Relaxed structures from a DFT study of Ce on Zr's site in ZrO2 (Pca21)

They can include metastable forms and reference structures, such as a clean host or a free molecule. Learned potentials proposed many of the starting structures, and made any amorphous part.

A periodic cell (CeO64Zr31, charge +1, net moment 1 μB), relaxed in HSE06:
96
Lattice="10.5722 0 0 5.2861 -10.1442 0 5.2861 0 -10.1948" pbc="T T T"
Zr 16.026 -3.874 -10.179
Zr 13.35 -1.21 -10.19
Ce 10.678 -8.888 -10.138
O 19.864 -10.05 -8.855
O 14.618 -9.94 -8.895
O 12.032 -5.266 -8.929
O 17.328 -5.245 -8.891
O 14.664 -4.955 -8.928
O 9.371 -4.904 -8.919
O 6.698 -0.243 -8.866
O 11.975 -0.168 -8.917
O 8.74 -7.368 -8.474
O 16.515 -7.912 -8.388
O 13.958 -7.361 -8.418
O 11.284 -2.881 -8.386
O 13.928 -2.262 -8.394
O 8.646 -2.189 -8.38
O 11.46 -7.874 -8.263
O 5.99 -2.91 -8.347
Zr 13.016 -9.113 -7.564
Zr 18.32 -8.977 -7.632
Zr 10.402 -6.229 -7.618
Zr 15.769 -6.194 -7.599
Zr 7.788 -3.861 -7.632
Zr 13.045 -3.905 -7.638
Zr 5.086 -1.242 -7.616
Zr 10.409 -1.198 -7.641
O 11.782 -5.26 -6.36
O 6.51 -5.225 -6.352
O 9.139 -4.913 -6.373
O 14.428 -4.911 -6.384
O 11.769 -0.17 -6.371
O 9.116 -9.972 -6.35
O 14.428 -10.006 -6.333
O 6.475 -0.205 -6.341
O 7.208 -7.92 -5.867
O 12.529 -7.992 -5.774
O 9.857 -7.283 -5.845
O 15.147 -7.268 -5.847
O 7.215 -2.866 -5.823
O 12.5 -2.875 -5.835
O 4.552 -2.208 -5.821
O 9.856 -2.223 -5.842
Zr 10.728 -8.955 -5.076
Zr 16.019 -8.949 -5.088
Zr 8.109 -6.267 -5.079
Zr 13.381 -6.277 -5.088
Zr 5.452 -3.869 -5.083
Zr 10.746 -3.883 -5.086
Zr 8.105 -1.21 -5.051
Zr 13.361 -1.187 -5.079
O 9.365 -9.968 -3.81
O 14.663 -9.965 -3.805
O 6.728 -5.233 -3.83
O 12.013 -5.248 -3.809
O 9.374 -4.897 -3.826
O 14.646 -4.882 -3.838
O 6.722 -0.177 -3.806
O 12.008 -0.155 -3.832
O 6.014 -7.924 -3.303
O 11.283 -7.943 -3.272
O 8.665 -7.268 -3.295
O 13.938 -7.268 -3.295
O 6.003 -2.858 -3.291
O 11.291 -2.86 -3.287
O 3.355 -2.187 -3.268
O 8.662 -2.206 -3.284
Zr 7.774 -8.957 -2.555
Zr 13.044 -8.955 -2.552
Zr 5.123 -6.229 -2.595
Zr 10.426 -6.248 -2.552
Zr 7.76 -3.871 -2.569
Zr 13.047 -3.869 -2.544
Zr 5.124 -1.174 -2.541
Zr 10.419 -1.181 -2.528
O 14.365 -10.021 -1.29
O 9.151 -9.942 -1.262
O 6.498 -5.226 -1.293
O 11.78 -5.241 -1.258
O 9.146 -4.862 -1.299
O 3.851 -4.84 -1.281
O 1.266 -0.209 -1.294
O 6.478 -0.168 -1.265
O 7.24 -7.877 -0.798
O 4.536 -7.166 -0.816
O 7.202 -2.876 -0.751
O 12.5 -7.936 -0.735
O 9.85 -7.246 -0.718
O 1.925 -2.877 -0.711
O 4.57 -2.178 -0.721
O 9.861 -2.198 -0.716
Zr 8.091 -6.188 -0.094
Zr 10.728 -8.953 -0.013
Zr 13.368 -6.224 -0.019
Zr 5.44 -3.875 -0.006
Zr 2.808 -1.18 -0.014

A periodic cell (CeO64Zr31, charge -2, net moment 2 μB), relaxed in HSE06:
96
Lattice="10.5722 0 0 5.2861 -10.1442 0 5.2861 0 -10.1948" pbc="T T T"
Zr 13.405 -6.267 -10.186
Zr 16.025 -3.874 -10.17
Zr 13.352 -1.201 -10.182
Zr 8.081 -1.126 -10.187
Ce 10.767 -8.903 -10.101
O 14.657 -10.015 -8.927
O 11.987 -5.286 -8.929
O 17.285 -5.287 -8.91
O 9.336 -4.908 -8.933
O 14.644 -4.907 -8.924
O 11.96 -0.21 -8.928
O 19.805 -10.082 -8.839
O 6.681 -0.429 -8.768
O 8.691 -7.338 -8.464
O 16.581 -7.972 -8.376
O 13.963 -7.272 -8.395
O 11.285 -2.906 -8.377
O 8.667 -2.256 -8.384
O 13.924 -2.288 -8.397
O 5.96 -2.966 -8.327
O 11.301 -7.94 -8.107
Zr 13.018 -9.001 -7.685
Zr 18.33 -8.991 -7.667
Zr 15.685 -6.275 -7.657
Zr 10.394 -1.214 -7.651
Zr 10.387 -6.235 -7.615
Zr 7.744 -3.89 -7.649
Zr 13.045 -3.926 -7.65
Zr 5.105 -1.213 -7.618
O 14.45 -10.006 -6.379
O 6.487 -5.262 -6.358
O 11.774 -5.253 -6.353
O 9.121 -4.903 -6.373
O 14.424 -4.905 -6.373
O 11.799 -0.202 -6.393
O 9.146 -9.959 -6.343
O 6.493 -0.2 -6.299
O 7.223 -7.949 -5.87
O 15.147 -7.279 -5.853
O 9.851 -7.251 -5.807
O 7.215 -2.873 -5.829
O 12.503 -2.879 -5.829
O 4.558 -2.215 -5.803
O 9.856 -2.22 -5.829
O 12.528 -7.964 -5.736
Zr 16.019 -8.974 -5.138
Zr 10.757 -8.939 -5.101
Zr 8.089 -6.273 -5.098
Zr 13.387 -6.276 -5.085
Zr 5.459 -3.895 -5.098
Zr 10.741 -3.883 -5.086
Zr 8.09 -1.175 -5.095
Zr 13.382 -1.186 -5.096
O 11.998 -0.166 -3.861
O 9.38 -9.98 -3.828
O 14.664 -9.964 -3.833
O 6.751 -5.224 -3.823
O 12.015 -5.236 -3.808
O 9.374 -4.887 -3.823
O 14.669 -4.891 -3.825
O 6.735 -0.169 -3.791
O 5.995 -7.922 -3.383
O 11.278 -7.941 -3.256
O 8.678 -7.275 -3.339
O 13.925 -7.265 -3.294
O 11.277 -2.859 -3.286
O 5.998 -2.849 -3.297
O 3.341 -2.184 -3.272
O 8.646 -2.202 -3.291
Zr 7.765 -8.945 -2.592
Zr 5.14 -6.252 -2.561
Zr 10.405 -6.25 -2.553
Zr 13.046 -8.947 -2.545
Zr 7.757 -3.873 -2.543
Zr 13.039 -3.856 -2.527
Zr 5.12 -1.168 -2.544
Zr 10.404 -1.175 -2.538
O 14.346 -10.048 -1.319
O 9.154 -9.9 -1.286
O 6.452 -5.169 -1.289
O 11.771 -5.244 -1.27
O 9.123 -4.891 -1.28
O 3.829 -4.807 -1.276
O 1.303 -0.233 -1.328
O 6.465 -0.169 -1.262
O 7.223 -7.743 -1.01
O 4.494 -7.136 -0.847
O 12.501 -7.957 -0.73
O 9.885 -7.249 -0.732
O 1.909 -2.877 -0.709
O 7.191 -2.859 -0.744
O 4.561 -2.167 -0.74
O 9.858 -2.204 -0.728
Zr 10.718 -8.959 -0.003
Zr 13.374 -6.233 -0.028
Zr 5.412 -3.87 -0.006

A periodic cell (CeO64Zr31, charge +2), relaxed in DD-RSH-CAM:
96
Lattice="10.5722 0 0 5.2861 -10.1442 0 5.2861 0 -10.1948" pbc="T T T"
Zr 10.709 -3.881 -10.157
Zr 16.061 -3.87 -10.178
Zr 13.363 -1.286 -10.163
Zr 8.102 -1.188 -10.178
Zr 16.1 -9.105 -10.136
Ce 10.581 -8.943 -10.089
Zr 13.378 -6.036 -9.983
O 14.68 -9.992 -8.892
O 17.36 -5.24 -8.894
O 9.399 -4.963 -8.905
O 14.728 -4.909 -8.894
O 6.773 -0.16 -8.854
O 12.035 -0.175 -8.906
O 19.913 -10.105 -8.825
O 12.039 -5.115 -8.822
O 8.802 -7.452 -8.57
O 11.52 -7.737 -8.534
O 16.654 -7.92 -8.447
O 14.033 -7.269 -8.377
O 6.042 -2.864 -8.408
O 11.308 -2.809 -8.401
O 13.967 -2.274 -8.389
O 8.674 -2.244 -8.423
Zr 18.346 -8.972 -7.601
Zr 13.108 -8.943 -7.608
Zr 15.745 -6.298 -7.6
Zr 10.434 -6.242 -7.609
Zr 7.781 -3.872 -7.615
Zr 5.162 -1.254 -7.568
Zr 10.4 -1.212 -7.599
Zr 13.066 -3.823 -7.529
O 9.117 -4.926 -6.356
O 14.41 -4.935 -6.351
O 11.749 -0.149 -6.363
O 9.117 -10.008 -6.329
O 14.398 -9.986 -6.325
O 6.488 -5.229 -6.34
O 11.743 -5.224 -6.317
O 6.469 -0.141 -6.337
O 9.822 -7.341 -5.968
O 7.189 -7.913 -5.881
O 12.468 -7.904 -5.896
O 7.18 -2.826 -5.867
O 4.538 -2.271 -5.857
O 9.822 -2.236 -5.855
O 15.148 -7.311 -5.842
O 12.455 -2.841 -5.822
Zr 16.022 -8.964 -5.051
Zr 10.742 -8.94 -5.092
Zr 8.097 -6.28 -5.093
Zr 13.384 -6.277 -5.087
Zr 5.466 -3.904 -5.071
Zr 10.721 -3.868 -5.065
Zr 8.095 -1.202 -5.051
Zr 13.39 -1.207 -5.085
O 9.413 -10.021 -3.821
O 14.708 -10.012 -3.781
O 6.764 -5.255 -3.792
O 12.026 -5.245 -3.79
O 9.396 -4.93 -3.814
O 14.671 -4.918 -3.821
O 6.759 -0.156 -3.791
O 12.05 -0.19 -3.844
O 8.774 -7.356 -3.439
O 13.988 -7.339 -3.366
O 11.339 -7.903 -3.349
O 6.045 -2.89 -3.295
O 11.305 -2.858 -3.289
O 8.683 -2.258 -3.296
O 3.395 -2.238 -3.31
O 6.117 -7.934 -3.236
Zr 7.902 -9.049 -2.673
Zr 5.131 -6.254 -2.581
Zr 10.447 -6.23 -2.618
Zr 13.053 -8.952 -2.543
Zr 7.786 -3.907 -2.524
Zr 13.067 -3.873 -2.534
Zr 5.15 -1.24 -2.524
Zr 10.434 -1.202 -2.509
O 9.18 -10.059 -1.289
O 14.329 -10.054 -1.258
O 3.817 -4.897 -1.261
O 1.275 -0.054 -1.29
O 6.47 -5.321 -1.19
O 11.74 -5.262 -1.247
O 9.151 -4.945 -1.248
O 6.5 -0.237 -1.24
O 8.151 -7.78 -0.894
O 4.496 -7.27 -0.891
O 12.35 -7.893 -0.814
O 9.563 -7.493 -0.828
O 1.908 -2.83 -0.774
O 4.565 -2.247 -0.753
O 7.212 -2.933 -0.745
O 9.863 -2.217 -0.738
Zr 13.366 -6.257 -0.003

A periodic cell (CeO64Zr31), relaxed in DD-RSH-CAM:
96
Lattice="10.5722 0 0 5.2861 -10.1442 0 5.2861 0 -10.1948" pbc="T T T"
Zr 16.017 -8.946 -10.172
Zr 13.402 -6.247 -10.176
Zr 10.722 -3.88 -10.183
Zr 16.02 -3.873 -10.171
Zr 8.092 -1.185 -10.177
Zr 13.348 -1.224 -10.161
Ce 10.675 -8.895 -10.135
O 14.686 -9.991 -8.898
O 12.03 -5.232 -8.914
O 17.327 -5.232 -8.902
O 9.379 -4.922 -8.913
O 14.687 -4.93 -8.912
O 6.774 -0.176 -8.86
O 12.021 -0.165 -8.906
O 19.903 -10.074 -8.84
O 8.736 -7.373 -8.492
O 16.619 -7.916 -8.403
O 13.976 -7.31 -8.413
O 6.016 -2.861 -8.391
O 11.303 -2.853 -8.41
O 13.95 -2.276 -8.402
O 8.666 -2.233 -8.403
O 11.369 -7.891 -8.279
Zr 13.081 -8.952 -7.594
Zr 18.334 -8.967 -7.626
Zr 15.704 -6.271 -7.626
Zr 10.402 -6.24 -7.61
Zr 7.767 -3.875 -7.628
Zr 13.048 -3.895 -7.623
Zr 5.127 -1.226 -7.588
Zr 10.409 -1.203 -7.629
O 6.467 -5.228 -6.359
O 9.105 -4.926 -6.365
O 14.395 -4.926 -6.366
O 11.752 -0.156 -6.364
O 9.106 -9.991 -6.332
O 14.403 -10.002 -6.344
O 11.748 -5.231 -6.349
O 6.464 -0.161 -6.335
O 7.201 -7.918 -5.866
O 9.837 -7.295 -5.86
O 15.129 -7.303 -5.863
O 7.191 -2.843 -5.86
O 12.48 -2.85 -5.851
O 9.836 -2.235 -5.857
O 12.508 -7.946 -5.796
O 4.545 -2.231 -5.843
Zr 10.732 -8.951 -5.077
Zr 16.021 -8.954 -5.075
Zr 8.094 -6.273 -5.076
Zr 13.378 -6.267 -5.073
Zr 5.453 -3.883 -5.086
Zr 10.733 -3.874 -5.07
Zr 8.09 -1.197 -5.069
Zr 13.368 -1.192 -5.069
O 9.395 -9.988 -3.798
O 14.681 -9.989 -3.804
O 6.752 -5.219 -3.821
O 12.037 -5.221 -3.805
O 9.393 -4.918 -3.814
O 14.675 -4.904 -3.826
O 6.748 -0.159 -3.798
O 12.036 -0.14 -3.828
O 6.022 -7.912 -3.311
O 11.3 -7.92 -3.3
O 8.674 -7.296 -3.319
O 13.951 -7.289 -3.317
O 6.016 -2.845 -3.312
O 11.299 -2.84 -3.306
O 3.367 -2.21 -3.294
O 8.663 -2.233 -3.315
Zr 5.13 -6.235 -2.568
Zr 7.779 -8.954 -2.538
Zr 13.041 -8.944 -2.538
Zr 10.416 -6.261 -2.533
Zr 7.763 -3.88 -2.535
Zr 13.048 -3.862 -2.527
Zr 5.128 -1.188 -2.522
Zr 10.406 -1.194 -2.523
O 9.117 -9.968 -1.251
O 14.339 -10.041 -1.28
O 6.462 -5.207 -1.276
O 11.756 -5.223 -1.259
O 3.818 -4.859 -1.272
O 9.113 -4.906 -1.267
O 1.228 -0.198 -1.29
O 6.447 -0.146 -1.255
O 7.239 -7.87 -0.799
O 12.496 -7.92 -0.762
O 9.867 -7.276 -0.756
O 4.518 -7.185 -0.832
O 7.184 -2.85 -0.769
O 1.909 -2.854 -0.738
O 4.554 -2.207 -0.749
O 9.839 -2.225 -0.75
Zr 13.363 -6.235 -0.004

A periodic cell (CeO64Zr31, charge -1, net moment 1 μB), relaxed in DD-RSH-CAM:
96
Lattice="10.5722 0 0 5.2861 -10.1442 0 5.2861 0 -10.1948" pbc="T T T"
Zr 16.012 -8.946 -10.177
Zr 13.408 -6.247 -10.19
Zr 10.711 -3.875 -10.193
Zr 16.022 -3.876 -10.166
Zr 8.081 -1.17 -10.185
Zr 13.337 -1.231 -10.154
Ce 10.639 -8.874 -10.132
O 14.674 -9.989 -8.903
O 12.024 -5.243 -8.925
O 17.32 -5.236 -8.899
O 9.372 -4.921 -8.92
O 14.688 -4.936 -8.915
O 11.991 -0.178 -8.914
O 19.833 -10.128 -8.794
O 6.787 -0.224 -8.815
O 8.733 -7.37 -8.487
O 16.62 -7.928 -8.398
O 13.981 -7.318 -8.423
O 6.009 -2.875 -8.378
O 11.301 -2.862 -8.408
O 13.953 -2.318 -8.407
O 8.671 -2.243 -8.402
O 11.392 -7.878 -8.131
Zr 13.069 -8.957 -7.586
Zr 18.335 -8.985 -7.637
Zr 15.704 -6.276 -7.637
Zr 10.399 -6.246 -7.601
Zr 7.765 -3.878 -7.635
Zr 13.045 -3.91 -7.629
Zr 5.124 -1.225 -7.587
Zr 10.4 -1.205 -7.643
O 6.467 -5.232 -6.361
O 9.101 -4.921 -6.362
O 14.399 -4.929 -6.374
O 11.757 -0.164 -6.379
O 9.113 -9.98 -6.313
O 14.41 -10.008 -6.345
O 11.751 -5.236 -6.344
O 6.463 -0.173 -6.312
O 7.209 -7.921 -5.87
O 15.135 -7.3 -5.868
O 7.195 -2.846 -5.86
O 9.84 -2.234 -5.859
O 9.844 -7.281 -5.831
O 12.485 -2.856 -5.846
O 4.545 -2.231 -5.837
O 12.535 -7.973 -5.737
Zr 16.027 -8.957 -5.086
Zr 10.736 -8.949 -5.071
Zr 8.096 -6.277 -5.075
Zr 13.379 -6.27 -5.073
Zr 5.455 -3.882 -5.093
Zr 10.732 -3.873 -5.071
Zr 8.092 -1.196 -5.067
Zr 13.37 -1.189 -5.071
O 12.034 -0.129 -3.856
O 9.4 -9.99 -3.795
O 14.688 -9.984 -3.811
O 6.759 -5.206 -3.833
O 12.034 -5.221 -3.805
O 9.395 -4.913 -3.816
O 14.669 -4.895 -3.839
O 6.751 -0.164 -3.788
O 6.019 -7.906 -3.324
O 11.292 -7.927 -3.281
O 8.682 -7.292 -3.326
O 13.945 -7.287 -3.326
O 6.009 -2.841 -3.315
O 11.294 -2.839 -3.306
O 3.361 -2.199 -3.288
O 8.661 -2.239 -3.326
Zr 5.121 -6.221 -2.573
Zr 7.782 -8.956 -2.542
Zr 13.04 -8.947 -2.539
Zr 10.417 -6.259 -2.537
Zr 7.762 -3.876 -2.54
Zr 13.042 -3.85 -2.528
Zr 5.13 -1.18 -2.517
Zr 10.412 -1.187 -2.517
O 14.294 -10.104 -1.32
O 6.461 -5.188 -1.288
O 11.763 -5.224 -1.263
O 9.117 -4.899 -1.276
O 3.818 -4.784 -1.278
O 1.294 -0.263 -1.341
O 6.436 -0.141 -1.253
O 9.132 -9.945 -1.25
O 7.295 -7.827 -0.861
O 4.472 -7.076 -0.882
O 7.178 -2.851 -0.774
O 12.512 -7.934 -0.749
O 9.901 -7.253 -0.748
O 1.909 -2.865 -0.719
O 4.56 -2.183 -0.738
O 9.845 -2.23 -0.742
Zr 13.374 -6.219 -0.023

A periodic cell (CeO64Zr31, charge -2), relaxed in DD-RSH-CAM:
96
Lattice="10.5722 0 0 5.2861 -10.1442 0 5.2861 0 -10.1948" pbc="T T T"
Zr 16.007 -8.943 -10.182
Zr 13.393 -6.239 -10.186
Zr 10.708 -3.888 -10.192
Zr 16.021 -3.879 -10.163
Zr 8.077 -1.161 -10.18
Zr 13.338 -1.229 -10.16
Ce 10.642 -8.808 -10.073
O 14.664 -9.984 -8.904
O 17.305 -5.253 -8.9
O 12.056 -5.195 -8.931
O 14.696 -4.937 -8.923
O 9.304 -4.833 -8.926
O 11.982 -0.191 -8.917
O 19.837 -10.127 -8.799
O 6.769 -0.252 -8.805
O 8.697 -7.402 -8.531
O 16.597 -7.95 -8.394
O 13.965 -7.302 -8.416
O 6.005 -2.89 -8.368
O 11.294 -2.856 -8.399
O 13.957 -2.313 -8.416
O 8.659 -2.219 -8.379
O 11.398 -7.971 -8.053
Zr 15.709 -6.278 -7.651
Zr 13.069 -8.963 -7.574
Zr 18.341 -8.991 -7.649
Zr 10.399 -6.247 -7.649
Zr 7.777 -3.891 -7.637
Zr 13.056 -3.899 -7.623
Zr 5.139 -1.217 -7.595
Zr 10.398 -1.205 -7.643
O 6.483 -5.243 -6.369
O 9.116 -4.903 -6.351
O 14.431 -4.918 -6.389
O 11.767 -0.174 -6.372
O 9.129 -9.981 -6.312
O 14.432 -10.013 -6.333
O 11.801 -5.23 -6.338
O 6.485 -0.2 -6.291
O 7.203 -7.921 -5.882
O 15.135 -7.301 -5.881
O 9.827 -7.302 -5.815
O 7.204 -2.849 -5.848
O 12.493 -2.847 -5.835
O 4.552 -2.233 -5.84
O 9.847 -2.238 -5.846
O 12.549 -7.99 -5.712
Zr 16.028 -8.96 -5.096
Zr 10.742 -8.937 -5.076
Zr 8.114 -6.286 -5.09
Zr 13.376 -6.256 -5.101
Zr 5.47 -3.885 -5.109
Zr 10.739 -3.885 -5.079
Zr 8.096 -1.195 -5.058
Zr 13.378 -1.179 -5.074
O 14.666 -4.891 -3.859
O 9.402 -9.985 -3.788
O 14.697 -9.983 -3.805
O 6.762 -5.205 -3.842
O 12.034 -5.224 -3.797
O 9.401 -4.91 -3.812
O 6.761 -0.166 -3.768
O 12.038 -0.129 -3.848
O 13.932 -7.283 -3.372
O 6.027 -7.904 -3.345
O 11.282 -7.932 -3.267
O 8.678 -7.286 -3.313
O 6.002 -2.844 -3.314
O 11.29 -2.836 -3.295
O 3.359 -2.195 -3.282
O 8.657 -2.238 -3.31
Zr 5.114 -6.231 -2.608
Zr 7.776 -8.951 -2.535
Zr 13.05 -8.926 -2.531
Zr 10.414 -6.259 -2.532
Zr 7.758 -3.88 -2.545
Zr 13.041 -3.846 -2.528
Zr 5.137 -1.179 -2.514
Zr 10.411 -1.178 -2.5
O 14.293 -10.096 -1.308
O 6.445 -5.2 -1.298
O 11.768 -5.225 -1.258
O 9.111 -4.896 -1.276
O 3.832 -4.787 -1.291
O 1.285 -0.247 -1.317
O 9.132 -9.938 -1.248
O 6.434 -0.142 -1.248
O 4.405 -7.143 -0.992
O 7.283 -7.825 -0.858
O 12.482 -7.926 -0.759
O 7.177 -2.849 -0.782
O 9.889 -7.248 -0.739
O 1.915 -2.866 -0.714
O 4.559 -2.182 -0.73
O 9.848 -2.233 -0.737
Zr 13.393 -6.221 -0.021

A periodic cell (CeO64Zr31, charge -3, net moment 1 μB), relaxed in DD-RSH-CAM:
96
Lattice="10.5722 0 0 5.2861 -10.1442 0 5.2861 0 -10.1948" pbc="T T T"
Zr 16.002 -8.94 -10.17
Zr 10.7 -4.007 -10.188
Zr 16.035 -3.903 -10.186
Zr 8.083 -1.177 -10.174
Zr 13.318 -1.244 -10.167
Ce 10.619 -8.766 -10.097
Zr 18.836 -6.256 -10.126
O 14.65 -9.974 -8.896
O 17.279 -5.258 -8.928
O 12.054 -5.176 -8.928
O 14.672 -4.92 -8.949
O 11.969 -0.202 -8.903
O 19.826 -10.099 -8.809
O 9.233 -4.695 -8.834
O 6.747 -0.217 -8.826
O 16.579 -7.963 -8.369
O 8.676 -7.373 -8.414
O 13.953 -7.298 -8.447
O 5.991 -2.866 -8.386
O 11.288 -2.85 -8.39
O 13.949 -2.282 -8.405
O 8.617 -2.158 -8.345
O 11.387 -7.916 -8.111
Zr 15.713 -6.262 -7.689
Zr 10.375 -6.22 -7.734
Zr 13.056 -8.959 -7.596
Zr 18.314 -9.018 -7.626
Zr 7.733 -3.872 -7.634
Zr 13.047 -3.871 -7.631
Zr 5.126 -1.187 -7.609
Zr 10.376 -1.216 -7.637
O 6.475 -5.223 -6.392
O 11.761 -5.213 -6.394
O 14.431 -4.894 -6.415
O 11.748 -0.165 -6.367
O 9.115 -9.983 -6.306
O 14.404 -9.987 -6.319
O 9.11 -4.915 -6.342
O 6.467 -0.174 -6.298
O 7.212 -7.928 -5.873
O 15.15 -7.289 -5.943
O 4.558 -2.224 -5.851
O 12.531 -7.958 -5.782
O 9.858 -7.292 -5.817
O 7.201 -2.825 -5.825
O 12.497 -2.844 -5.837
O 9.851 -2.229 -5.839
Zr 13.37 -6.24 -5.177
Zr 16.017 -8.939 -5.095
Zr 8.135 -6.3 -5.097
Zr 5.48 -3.87 -5.115
Zr 10.735 -3.885 -5.096
Zr 13.391 -1.189 -5.058
Zr 10.778 -8.924 -5.045
Zr 8.094 -1.16 -5.019
O 6.77 -5.199 -3.875
O 14.674 -4.885 -3.868
O 12.074 -0.121 -3.85
O 9.44 -9.996 -3.777
O 14.762 -9.999 -3.789
O 12.05 -5.214 -3.847
O 9.409 -4.915 -3.813
O 6.823 -0.111 -3.748
O 13.965 -7.307 -3.573
O 6.057 -7.882 -3.379
O 8.7 -7.305 -3.327
O 6.014 -2.836 -3.318
O 11.307 -2.84 -3.304
O 8.669 -2.251 -3.31
O 3.368 -2.208 -3.287
O 11.341 -7.899 -3.246
Zr 5.086 -6.249 -2.644
Zr 7.759 -3.891 -2.558
Zr 7.788 -8.964 -2.542
Zr 10.43 -6.247 -2.535
Zr 13.041 -3.866 -2.536
Zr 5.154 -1.189 -2.48
Zr 10.42 -1.192 -2.483
Zr 13.145 -8.788 -2.416
O 14.717 -7.473 -1.319
O 6.481 -5.27 -1.348
O 11.758 -5.189 -1.318
O 3.879 -4.868 -1.306
O 9.113 -4.902 -1.286
O 1.281 -0.243 -1.319
O 8.995 -0.005 -1.301
O 9.13 -9.95 -1.24
O 6.429 -0.158 -1.219
O 7.264 -7.84 -0.875
O 9.865 -7.247 -0.753
O 7.168 -2.889 -0.782
O 12.433 -7.936 -0.664
O 1.925 -2.873 -0.727
O 9.842 -2.255 -0.731
O 4.54 -2.224 -0.734
Zr 8.096 -6.245 -0.018

A periodic cell (CeO64Zr31, charge +1, net moment 1 μB), relaxed in DD-RSH-CAM:
96
Lattice="10.5722 0 0 5.2861 -10.1442 0 5.2861 0 -10.1948" pbc="T T T"
Zr 10.723 -3.869 -10.184
Zr 16.024 -3.865 -10.16
Zr 13.344 -1.217 -10.172
Ce 10.665 -8.889 -10.129
O 14.631 -9.94 -8.881
O 12.063 -5.251 -8.916
O 17.357 -5.228 -8.88
O 14.696 -4.98 -8.926
O 9.401 -4.927 -8.911
O 6.715 -0.235 -8.856
O 11.992 -0.155 -8.908
O 19.878 -10.071 -8.841
O 8.747 -7.391 -8.502
O 16.536 -7.894 -8.414
O 13.959 -7.364 -8.424
O 6.005 -2.891 -8.368
O 11.3 -2.858 -8.409
O 13.948 -2.29 -8.42
O 8.665 -2.211 -8.41
O 11.443 -7.876 -8.282
Zr 18.322 -8.975 -7.62
Zr 10.405 -6.246 -7.604
Zr 15.785 -6.202 -7.586
Zr 7.793 -3.855 -7.617
Zr 13.049 -3.899 -7.622
Zr 5.088 -1.25 -7.602
Zr 10.407 -1.2 -7.629
Zr 13.003 -9.113 -7.545
O 11.759 -5.243 -6.353
O 9.114 -4.934 -6.366
O 14.404 -4.934 -6.381
O 11.738 -0.149 -6.362
O 9.086 -9.993 -6.334
O 14.397 -10.029 -6.321
O 6.488 -5.205 -6.341
O 6.446 -0.179 -6.335
O 7.191 -7.894 -5.895
O 9.839 -7.304 -5.866
O 15.132 -7.29 -5.868
O 12.484 -2.854 -5.858
O 9.838 -2.25 -5.869
O 12.509 -7.963 -5.803
O 7.201 -2.843 -5.846
O 4.536 -2.232 -5.843
Zr 10.724 -8.947 -5.059
Zr 16.016 -8.943 -5.072
Zr 8.104 -6.272 -5.065
Zr 13.382 -6.282 -5.075
Zr 5.452 -3.863 -5.07
Zr 10.744 -3.878 -5.073
Zr 13.358 -1.194 -5.062
Zr 8.101 -1.217 -5.035
O 9.393 -9.984 -3.797
O 14.691 -9.986 -3.792
O 6.753 -5.214 -3.819
O 12.039 -5.229 -3.799
O 9.401 -4.918 -3.822
O 14.674 -4.902 -3.831
O 6.749 -0.156 -3.799
O 12.037 -0.135 -3.822
O 6.035 -7.899 -3.329
O 11.301 -7.919 -3.294
O 8.686 -7.292 -3.317
O 13.96 -7.294 -3.326
O 6.024 -2.833 -3.316
O 11.311 -2.835 -3.313
O 3.376 -2.211 -3.291
O 8.681 -2.228 -3.304
Zr 5.128 -6.234 -2.58
Zr 7.764 -3.865 -2.554
Zr 7.781 -8.949 -2.54
Zr 13.048 -8.947 -2.539
Zr 10.432 -6.251 -2.537
Zr 13.051 -3.862 -2.529
Zr 5.129 -1.178 -2.525
Zr 10.424 -1.191 -2.515
O 9.129 -9.959 -1.25
O 14.344 -10.035 -1.276
O 6.48 -5.211 -1.28
O 3.83 -4.85 -1.271
O 9.125 -4.877 -1.296
O 1.24 -0.185 -1.284
O 6.46 -0.152 -1.26
O 11.759 -5.222 -1.246
O 7.223 -7.852 -0.82
O 12.482 -7.913 -0.762
O 4.512 -7.188 -0.844
O 7.185 -2.854 -0.773
O 9.834 -7.266 -0.735
O 1.907 -2.848 -0.739
O 4.556 -2.197 -0.741
O 9.845 -2.216 -0.738
Zr 8.085 -6.184 -0.093
Zr 10.732 -8.949 -0.002
Zr 13.37 -6.228 -0.009
Zr 2.805 -1.183 -0.001
